Relaxed structures: WSSe

One point defect at a time was put into WSSe: Se vacancy (site 2 of 4); Se vacancy (site 3 of 4). The perfect cell has 24 atoms. Its lattice was held, and the atoms relaxed.

A neutral Se vacancy (site 2 of 4) in WSSe (Pm), 24-atom cell, relaxed in r2SCAN+D3(BJ):
23
Lattice="-5.5918 -3.2307 -0.0017 5.5918 -3.2307 0.0017 -0.0954 -3.2307 12.7955" pbc="T T T"
Se 0.887 -1.615 1.527
S -1.889 -3.22 1.685
S 3.703 -3.242 1.687
W -0.924 -4.846 3.218
W 1.821 -3.287 3.219
W -3.771 -3.174 3.217
W -0.979 -1.615 3.222
S -4.661 -4.846 4.719
S -1.913 -6.43 4.752
S 0.894 -4.846 4.77
S -1.913 -3.262 4.752
Se -0.993 -4.846 7.927
Se 4.596 -4.846 7.926
Se 1.805 -6.46 7.958
Se 1.805 -3.232 7.958
W 0.853 -8.077 9.635
W -1.908 -6.462 9.635
W 3.683 -6.461 9.637
W 0.855 -4.846 9.64
S -0.994 -8.077 11.163
S -0.996 -4.846 11.162
Se -3.788 -6.456 11.324
Se 1.804 -6.467 11.326

A neutral Se vacancy (site 2 of 4) in WSSe (Pm), 24-atom cell, relaxed in PBE+D3(BJ):
23
Lattice="-5.5648 -3.2153 -0.0006 5.5648 -3.2153 0.0006 -0.0974 -3.2153 12.5145" pbc="T T T"
Se 0.88 -1.608 1.443
S -1.88 -3.206 1.603
S 3.684 -3.225 1.604
W -0.916 -4.823 3.15
W 1.808 -3.274 3.151
W -3.757 -3.156 3.15
W -0.976 -1.608 3.156
S -1.906 -6.397 4.695
S -4.637 -4.823 4.666
S 0.889 -4.823 4.722
S -1.906 -3.249 4.695
Se 1.795 -6.429 7.719
Se -0.99 -4.823 7.693
Se 4.572 -4.823 7.688
Se 1.795 -3.216 7.719
W 0.848 -8.038 9.417
W -1.901 -6.431 9.421
W 3.664 -6.43 9.421
W 0.851 -4.823 9.424
S -0.99 -8.038 10.965
S -0.993 -4.823 10.962
Se -3.77 -6.423 11.128
Se 1.794 -6.438 11.128

A neutral Se vacancy (site 3 of 4) in WSSe (Pm), 24-atom cell, relaxed in r2SCAN+D3(BJ):
23
Lattice="-5.5918 -3.2307 -0.0017 5.5918 -3.2307 0.0017 -0.0954 -3.2307 12.7955" pbc="T T T"
Se 0.897 -4.84 1.515
Se 0.897 -1.621 1.515
S -1.896 -3.231 1.674
S 3.693 -3.231 1.676
W -0.983 -4.846 3.214
W -3.746 -3.231 3.21
W 1.846 -3.231 3.218
W -0.983 -1.615 3.214
S -4.698 -4.845 4.732
S 0.894 -4.847 4.734
S -1.895 -6.461 4.766
S -1.898 -3.231 4.763
Se 1.806 -6.461 7.899
Se 4.613 -4.872 7.955
Se -0.979 -4.82 7.954
Se 1.773 -3.231 7.987
W 0.889 -8.003 9.633
W -1.911 -6.461 9.642
W 3.607 -6.461 9.632
W 0.889 -4.919 9.633
S -1 -8.072 11.154
S -1 -4.851 11.154
Se -3.784 -6.461 11.313

A neutral Se vacancy (site 3 of 4) in WSSe (Pm), 24-atom cell, relaxed in PBE+D3(BJ):
23
Lattice="-5.5648 -3.2153 -0.0006 5.5648 -3.2153 0.0006 -0.0974 -3.2153 12.5145" pbc="T T T"
Se 0.891 -4.815 1.433
Se 0.891 -1.615 1.433
S -1.888 -3.215 1.596
S 3.673 -3.215 1.596
W -3.731 -3.215 3.149
W -0.979 -4.823 3.151
W 1.836 -3.215 3.157
W -0.979 -1.607 3.151
S -1.886 -6.431 4.717
S -4.676 -4.822 4.685
S 0.888 -4.824 4.686
S -1.89 -3.215 4.713
Se 1.796 -6.431 7.663
Se 4.589 -4.85 7.725
Se -0.975 -4.795 7.724
Se 1.763 -3.215 7.755
W 0.886 -7.964 9.422
W -1.902 -6.431 9.431
W 3.585 -6.431 9.422
W 0.886 -4.897 9.422
S -0.996 -8.035 10.957
S -0.996 -4.826 10.957
Se -3.766 -6.431 11.117
